Relaxed structures: GaAl2P3

A uniaxial stress strained GaAl2P3 along [001]. Positive strain is tensile. The atoms and the rest of the lattice relaxed, so that the only stress is the imposed one.

GaAl2P3 (I-4m2), relaxed in LDA (GPAW):
{"group": "I-4m2", "cell": {"a": 3.849, "c": 16.278}, "sites": [["Al", "4e", 0, 0, 0.1667], ["Ga", "2b", 0, 0, 0.5], ["P", "2c", 0, 0.5, 0.25], ["P", "4f", 0, 0.5, 0.5838]]}

GaAl2P3 (I-4m2), relaxed in r2SCAN+D3(BJ) (GPAW):
{"group": "I-4m2", "cell": {"a": 3.863, "c": 16.35}, "sites": [["Al", "4e", 0, 0, 0.1667], ["Ga", "2b", 0, 0, 0.5], ["P", "2c", 0, 0.5, 0.25], ["P", "4f", 0, 0.5, 0.5838]]}

GaAl2P3 (I-4m2), -0.8% uniaxial strain along [001], relaxed in PBEsol (VASP):
{"group": "I-4m2", "cell": {"a": 3.874, "c": 16.225}, "sites": [["Al", "4e", 0, 0, 0.1664], ["Ga", "2b", 0, 0, 0.5], ["P", "2c", 0, 0.5, 0.25], ["P", "4f", 0, 0.5, 0.5831]]}

GaAl2P3 (I-4m2), -0.8% uniaxial strain along [001], relaxed in LDA (GPAW):
{"group": "I-4m2", "cell": {"a": 3.859, "c": 16.148}, "sites": [["Al", "4e", 0, 0, 0.1667], ["Ga", "2b", 0, 0, 0.5], ["P", "2c", 0, 0.5, 0.25], ["P", "4f", 0, 0.5, 0.5839]]}

GaAl2P3 (I-4m2), -0.8% uniaxial strain along [001], relaxed in r2SCAN+D3(BJ) (GPAW):
{"group": "I-4m2", "cell": {"a": 3.873, "c": 16.218}, "sites": [["Al", "4e", 0, 0, 0.1667], ["Ga", "2b", 0, 0, 0.5], ["P", "2c", 0, 0.5, 0.25], ["P", "4f", 0, 0.5, 0.5839]]}

GaAl2P3 (I-4m2), +0.8% uniaxial strain along [001], relaxed in PBEsol (VASP):
{"group": "I-4m2", "cell": {"a": 3.854, "c": 16.487}, "sites": [["Al", "4e", 0, 0, 0.1664], ["Ga", "2b", 0, 0, 0.5], ["P", "2c", 0, 0.5, 0.25], ["P", "4f", 0, 0.5, 0.583]]}

GaAl2P3 (I-4m2), +0.8% uniaxial strain along [001], relaxed in LDA (GPAW):
{"group": "I-4m2", "cell": {"a": 3.838, "c": 16.409}, "sites": [["Al", "4e", 0, 0, 0.1666], ["Ga", "2b", 0, 0, 0.5], ["P", "2c", 0, 0.5, 0.25], ["P", "4f", 0, 0.5, 0.5838]]}

GaAl2P3 (I-4m2), +0.8% uniaxial strain along [001], relaxed in r2SCAN+D3(BJ) (GPAW):
{"group": "I-4m2", "cell": {"a": 3.853, "c": 16.48}, "sites": [["Al", "4e", 0, 0, 0.1666], ["Ga", "2b", 0, 0, 0.5], ["P", "2c", 0, 0.5, 0.25], ["P", "4f", 0, 0.5, 0.5838]]}

GaAl2P3 (I-4m2), +1.6% uniaxial strain along [001], relaxed in PBEsol (VASP):
{"group": "I-4m2", "cell": {"a": 3.844, "c": 16.618}, "sites": [["Al", "4e", 0, 0, 0.1663], ["Ga", "2b", 0, 0, 0.5], ["P", "2c", 0, 0.5, 0.25], ["P", "4f", 0, 0.5, 0.583]]}

GaAl2P3 (I-4m2), +1.6% uniaxial strain along [001], relaxed in LDA (GPAW):
{"group": "I-4m2", "cell": {"a": 3.828, "c": 16.539}, "sites": [["Al", "4e", 0, 0, 0.1666], ["Ga", "2b", 0, 0, 0.5], ["P", "2c", 0, 0.5, 0.25], ["P", "4f", 0, 0.5, 0.5837]]}

GaAl2P3 (I-4m2), +1.6% uniaxial strain along [001], relaxed in r2SCAN+D3(BJ) (GPAW):
{"group": "I-4m2", "cell": {"a": 3.843, "c": 16.61}, "sites": [["Al", "4e", 0, 0, 0.1666], ["Ga", "2b", 0, 0, 0.5], ["P", "2c", 0, 0.5, 0.25], ["P", "4f", 0, 0.5, 0.5837]]}

GaAl2P3 (I-4m2), +1.6% uniaxial strain along [001], other dimensions held, relaxed in PBEsol (VASP):
{"group": "I-4m2", "cell": {"a": 3.864, "c": 16.618}, "sites": [["Al", "4e", 0, 0, 0.1664], ["Ga", "2b", 0, 0, 0.5], ["P", "2c", 0, 0.5, 0.25], ["P", "4f", 0, 0.5, 0.583]]}

GaAl2P3 (I-4m2), +1.6% uniaxial strain along [001], other dimensions held, relaxed in LDA (GPAW):
{"group": "I-4m2", "cell": {"a": 3.849, "c": 16.539}, "sites": [["Al", "4e", 0, 0, 0.1666], ["Ga", "2b", 0, 0, 0.5], ["P", "2c", 0, 0.5, 0.25], ["P", "4f", 0, 0.5, 0.5837]]}

GaAl2P3 (I-4m2), +1.6% uniaxial strain along [001], other dimensions held, relaxed in r2SCAN+D3(BJ) (GPAW):
{"group": "I-4m2", "cell": {"a": 3.863, "c": 16.61}, "sites": [["Al", "4e", 0, 0, 0.1666], ["Ga", "2b", 0, 0, 0.5], ["P", "2c", 0, 0.5, 0.25], ["P", "4f", 0, 0.5, 0.5837]]}
